Relaxed structures: Ca2NCl

A uniaxial stress strained Ca2NCl along [0001]. Positive strain is tensile. Indices refer to the conventional cell of the ordered crystal (R-3m). The atoms and the rest of the lattice relaxed, so that the only stress is the imposed one.

Ca2NCl (R-3m), -1% uniaxial strain along [0001], relaxed in PBEsol:
{"group": "R-3m", "cell": {"a": 3.62, "c": 19.386}, "sites": [["Ca", "6c", 0, 0, 0.2292], ["Cl", "3a", 0, 0, 0], ["N", "3b", 0, 0, 0.5]]}

Ca2NCl (R-3m), -2% uniaxial strain along [0001], relaxed in PBEsol:
{"group": "R-3m", "cell": {"a": 3.627, "c": 19.19}, "sites": [["Ca", "6c", 0, 0, 0.2295], ["Cl", "3a", 0, 0, 0], ["N", "3b", 0, 0, 0.5]]}

Ca2NCl (R-3m), -3% uniaxial strain along [0001], relaxed in PBEsol:
{"group": "R-3m", "cell": {"a": 3.635, "c": 18.994}, "sites": [["Ca", "6c", 0, 0, 0.2297], ["Cl", "3a", 0, 0, 0], ["N", "3b", 0, 0, 0.5]]}

Ca2NCl (R-3m), -3% uniaxial strain along [0001], other dimensions held, relaxed in PBEsol:
{"group": "R-3m", "cell": {"a": 3.614, "c": 18.994}, "sites": [["Ca", "6c", 0, 0, 0.2298], ["Cl", "3a", 0, 0, 0], ["N", "3b", 0, 0, 0.5]]}
